Relaxed structures: CrCo8

In CrCo8, one Co atom in 24 (next to 11 Co and 1 Cr) was replaced by Mn, Ni or Zn. All runs used one cell of 27 atoms, in which the atoms and the lattice relaxed.

Mn substituting for Co (next to 11 Co and 1 Cr) in CrCo8 (I4/mmm), 1 in 24, spin-polarized, relaxed in r2SCAN (doubtful):
{"group": "Imm2", "cell": {"a": 7.539, "b": 10.603, "c": 7.531}, "sites": [["Co", "2a", 0, 0, 0.6663], ["Co", "4c", 0.1648, 0.5, 0.5013], ["Co", "4c", 0.1648, 0.5, 0.8311], ["Co", "4c", 0.1701, 0.5, 0.1687], ["Co", "4d", 0, 0.3323, 0.6654], ["Co", "4d", 0, 0.3324, 0.3361], ["Co", "8e", 0.1664, 0.1682, 0.5013], ["Co", "8e", 0.1679, 0.1666, 0.8313], ["Co", "8e", 0.1715, 0.1695, 0.1671], ["Cr", "2a", 0, 0, 0.0001], ["Cr", "4d", 0, 0.3327, 0.9996], ["Mn", "2a", 0, 0, 0.3305]]}

Mn substituting for Co (next to 11 Co and 1 Cr) in CrCo8 (I4/mmm), 1 in 24, spin-polarized, relaxed in PBEsol (doubtful):
{"group": "Imm2", "cell": {"a": 7.342, "b": 10.393, "c": 7.343}, "sites": [["Co", "2a", 0, 0, 0.6683], ["Co", "4c", 0.1656, 0.5, 0.8334], ["Co", "4c", 0.1672, 0.5, 0.1664], ["Co", "4c", 0.1673, 0.5, 0.501], ["Co", "4d", 0, 0.333, 0.3338], ["Co", "4d", 0, 0.3331, 0.6669], ["Co", "8e", 0.1662, 0.1668, 0.8334], ["Co", "8e", 0.1672, 0.1671, 0.5005], ["Co", "8e", 0.1673, 0.1682, 0.1656], ["Cr", "2a", 0, 0, 0.0008], ["Cr", "4d", 0, 0.3336, 0.9992], ["Mn", "2a", 0, 0, 0.3314]]}

Ni substituting for Co (next to 11 Co and 1 Cr) in CrCo8 (I4/mmm), 1 in 24, spin-polarized, relaxed in PBEsol (doubtful):
{"group": "Imm2", "cell": {"a": 7.343, "b": 10.387, "c": 7.343}, "sites": [["Co", "2a", 0, 0, 0.6677], ["Co", "4c", 0.1655, 0.5, 0.8335], ["Co", "4c", 0.1666, 0.5, 0.5001], ["Co", "4c", 0.1668, 0.5, 0.1665], ["Co", "4d", 0, 0.3332, 0.3334], ["Co", "4d", 0, 0.3334, 0.6664], ["Co", "8e", 0.1667, 0.1667, 0.8335], ["Co", "8e", 0.167, 0.1672, 0.5006], ["Co", "8e", 0.1671, 0.1671, 0.166], ["Cr", "2a", 0, 0, 0.9984], ["Cr", "4d", 0, 0.3334, 0.0002], ["Ni", "2a", 0, 0, 0.3335]]}

Zn substituting for Co (next to 11 Co and 1 Cr) in CrCo8 (I4/mmm), 1 in 24, spin-polarized, relaxed in r2SCAN (doubtful):
{"group": "Imm2", "cell": {"a": 7.535, "b": 10.645, "c": 7.529}, "sites": [["Co", "2a", 0, 0, 0.666], ["Co", "4c", 0.1614, 0.5, 0.4994], ["Co", "4c", 0.1654, 0.5, 0.8285], ["Co", "4c", 0.1704, 0.5, 0.1695], ["Co", "4d", 0, 0.3327, 0.3358], ["Co", "4d", 0, 0.3327, 0.664], ["Co", "8e", 0.1654, 0.1697, 0.5025], ["Co", "8e", 0.1689, 0.1688, 0.8306], ["Co", "8e", 0.1726, 0.1707, 0.1683], ["Cr", "2a", 0, 0, 0.9991], ["Cr", "4d", 0, 0.332, 0.9997], ["Zn", "2a", 0, 0, 0.3355]]}

Zn substituting for Co (next to 11 Co and 1 Cr) in CrCo8 (I4/mmm), 1 in 24, spin-polarized, relaxed in PBEsol (doubtful):
{"group": "Imm2", "cell": {"a": 7.365, "b": 10.394, "c": 7.371}, "sites": [["Co", "2a", 0, 0, 0.6718], ["Co", "4c", 0.161, 0.5, 0.8336], ["Co", "4c", 0.1669, 0.5, 0.5003], ["Co", "4c", 0.1671, 0.5, 0.166], ["Co", "4d", 0, 0.3327, 0.3331], ["Co", "4d", 0, 0.3336, 0.6667], ["Co", "8e", 0.1665, 0.1673, 0.8335], ["Co", "8e", 0.169, 0.1682, 0.164], ["Co", "8e", 0.1693, 0.17, 0.5033], ["Cr", "2a", 0, 0, 0.9885], ["Cr", "4d", 0, 0.333, 0.9999], ["Zn", "2a", 0, 0, 0.3371]]}
